InGa3Al2P6 (Pmm2)

The starting structure is that of GaP (F-43m), with 1/3 of the Ga replaced by Al and 1/6 of the Ga replaced by In in one ordered arrangement.

Method
We optimised the atoms and lattice with plane-wave r2SCAN in VASP, keeping the symmetry. For comparison we relaxed it with PBEsol (VASP).

Computing times, on virtual CPUs of a shared Intel Xeon server
Method | k-points | One run
r2SCAN (VASP) | 7×7×2 | 6.5 min on 2 CPUs
PBEsol (VASP) | 7×7×2 | 98 s on 2 CPUs
MS2 (VASP) | 7×7×2 | 50 min on 1 CPU
One run is the wall time to compute the 12-atom cell from scratch, at fixed geometry with those k-points, plus any analysis of its bands, orbitals and charges, which differs between methods.

The formation energy's elemental references include orthorhombic P. The hardness isn't simulated, but is estimated as 0.151 times the shear modulus, by Teter's empirical rule. In tests on known covalent crystals, that was typically within 20% of the measured hardness, and at times 50% off. It leaves out the hardening of real samples by alloying, dopants and other defects.

Structure
The crystal is orthorhombic (Pmm2). Its primitive cell in JSON:
{"lattice_angstrom": [[3.9064, 0.0, 0.0], [0.0, 3.9093, 0.0], [0.0, 0.0, 16.631]], "species": ["Al", "Al", "P", "P", "P", "P", "P", "P", "Ga", "Ga", "Ga", "In"], "fractional": [[0.5, 0.5, 0.1579], [0.0, 0.0, 0.6712], [0.5, 0.0, 0.2378], [0.0, 0.5, 0.4285], [0.5, 0.0, 0.5902], [0.0, 0.5, 0.7521], [0.5, 0.0, 0.9145], [0.0, 0.5, 0.0768], [0.0, 0.0, 0.9956], [0.5, 0.5, 0.5087], [0.5, 0.5, 0.8335], [0.0, 0.0, 0.3334]]}

Stability
At 0 K, PBEsol finds no imaginary vibration at the zone centre.

Properties
Property | Method and value
Formation energy (eV/atom) | r2SCAN gives −0.557, PBEsol gives −0.415
Bulk modulus (GPa) | PBEsol gives 82
Vickers hardness estimate (GPa) | PBEsol gives 6.9
Shear modulus (GPa) | PBEsol gives 46